Relaxed structures: BeOs2Si

The outermost plane of Be on both faces of a (110) film of BeOs2Si was replaced by V, Ge or Cd. The film has 16 atoms in its cell. They relaxed, at the in-plane lattice that an earlier step gave it.

A (110) film of BeOs2Si, about 8 Å thick (on the ordered crystal's own axes), relaxed in PBEsol (VASP):
16
Lattice="4.05 0 0 0 5.7276 0 0 0 19.075" pbc="T T F"
Be 2.025 0 6.511
Si 2.025 2.864 6.471
Os 0 1.388 6.555
Os 0 4.34 6.555
Si 0 0 8.55
Os 2.025 1.436 8.548
Be 0 2.864 8.498
Os 2.025 4.292 8.548
Os 0 1.428 10.527
Si 2.025 2.864 10.525
Os 0 4.299 10.527
Be 2.025 0 10.577
Os 2.025 1.476 12.52
Os 2.025 4.252 12.52
Si 0 0 12.604
Be 0 2.864 12.564

A (110) film of BeOs2Si, about 8 Å thick (on the ordered crystal's own axes), with V for the outermost Be, relaxed in PBEsol (VASP):
16
Lattice="4.05 0 0 0 5.7276 0 0 0 19.1331" pbc="T T F"
Si 2.025 2.864 6.35
V 2.025 0 6.366
Os 0 1.493 6.562
Os 0 4.235 6.562
Si 0 0 8.523
Os 2.025 1.44 8.549
Os 2.025 4.287 8.549
Be 0 2.864 8.616
Be 2.025 0 10.517
Os 0 1.424 10.584
Si 2.025 2.864 10.61
Os 0 4.304 10.584
Os 2.025 1.371 12.571
Os 2.025 4.357 12.571
Si 0 0 12.783
V 0 2.864 12.767

A (110) film of BeOs2Si, about 8 Å thick (on the ordered crystal's own axes), with Ge for the outermost Be, relaxed in PBEsol (VASP):
16
Lattice="4.05 0 0 0 5.7276 0 0 0 19.1331" pbc="T T F"
Ge 2.025 0 6.011
Os 0 1.441 6.549
Os 0 4.287 6.549
Si 2.025 2.864 6.582
Be 0 2.864 8.481
Si 0 0 8.552
Os 2.025 1.415 8.6
Os 2.025 4.313 8.6
Os 0 1.449 10.533
Os 0 4.279 10.533
Si 2.025 2.864 10.581
Be 2.025 0 10.652
Si 0 0 12.552
Os 2.025 1.423 12.585
Os 2.025 4.304 12.585
Ge 0 2.864 13.122

A (110) film of BeOs2Si, about 8 Å thick (on the ordered crystal's own axes), with Cd for the outermost Be, relaxed in PBEsol (VASP):
16
Lattice="4.05 0 0 0 5.7276 0 0 0 19.1331" pbc="T T F"
Cd 2.025 0 5.453
Si 2.025 2.864 6.482
Os 0 1.481 6.617
Os 0 4.247 6.617
Si 0 0 8.57
Os 2.025 1.438 8.573
Be 0 2.864 8.62
Os 2.025 4.289 8.573
Be 2.025 0 10.513
Os 0 1.426 10.56
Si 2.025 2.864 10.563
Os 0 4.302 10.56
Os 2.025 1.383 12.516
Os 2.025 4.344 12.516
Si 0 0 12.651
Cd 0 2.864 13.68
